Relaxed structures: HfPt3S3Se5

In a sheet of HfPt3S3Se5, a fraction x of the Se atoms was replaced by Te. Every composition used one cell of 12 atoms with 5 of these sites, and the atoms and the in-plane lattice relaxed.

A sheet of HfPt3S3Se5, relaxed in PBEsol (VASP):
12
Lattice="3.6417 0 0 0 12.2591 0 0 0 16.1319" pbc="T T F"
S 1.821 1.078 6.491
Se 0 3.996 6.846
Se 0 10.105 6.762
S 1.821 7.121 7.062
Hf 0 0.281 8.004
Pt 1.821 2.902 8.146
Pt 0 6.095 8.227
Pt 1.821 9.198 8.207
Se 1.821 4.978 9.502
S 0 2.167 9.579
Se 0 8.19 9.578
Se 1.821 11.314 9.55

A sheet of HfPt3S3Te2Se3, relaxed in PBEsol (VASP):
12
Lattice="3.6952 0 0 0 12.5045 0 0 0 16.1667" pbc="T T F"
S 1.848 1.207 6.478
Te 0 10.278 6.538
Se 0 4.094 7.051
S 1.848 7.189 7.141
Hf 0 0.389 7.941
Pt 1.848 9.337 8.16
Pt 1.848 2.93 8.274
Pt 0 6.23 8.372
Se 1.848 11.527 9.362
Se 0 8.401 9.599
S 0 2.123 9.659
Te 1.848 5.069 9.821

A sheet of HfPt3S3Te3Se2, relaxed in PBEsol (VASP):
12
Lattice="3.6996 0 0 0 12.6079 0 0 0 16.2021" pbc="T T F"
S 1.85 1.104 6.533
Te 0 4.145 6.705
Te 0 10.376 6.659
S 1.85 7.335 7.262
Hf 0 0.406 8.065
Pt 1.85 2.944 8.157
Pt 0 6.244 8.343
Pt 1.85 9.452 8.327
Se 1.85 5.037 9.513
Se 1.85 11.665 9.502
S 0 2.237 9.643
Te 0 8.398 9.917

A sheet of HfPt3S3Te4Se, relaxed in PBEsol (VASP):
12
Lattice="3.7197 0 0 0 12.7853 0 0 0 16.2375" pbc="T T F"
S 1.86 1.144 6.498
Te 0 4.243 6.772
Te 0 10.547 6.797
S 1.86 7.425 7.161
Hf 0 0.496 7.979
Pt 1.86 2.959 8.188
Pt 0 6.39 8.323
Pt 1.86 9.516 8.355
S 0 2.209 9.661
Te 1.86 5.137 9.68
Se 0 8.478 9.713
Te 1.86 11.775 9.727

A sheet of HfPt3S3Te5, relaxed in PBEsol (VASP):
12
Lattice="3.749 0 0 0 12.8711 0 0 0 16.2728" pbc="T T F"
S 1.875 1.152 6.437
Te 0 4.282 6.759
Te 0 10.607 6.809
S 1.875 7.477 7.289
Hf 0 0.506 7.907
Pt 1.875 2.968 8.14
Pt 0 6.389 8.403
Pt 1.875 9.62 8.414
S 0 2.212 9.594
Te 1.875 5.094 9.692
Te 1.875 11.938 9.685
Te 0 8.546 9.953
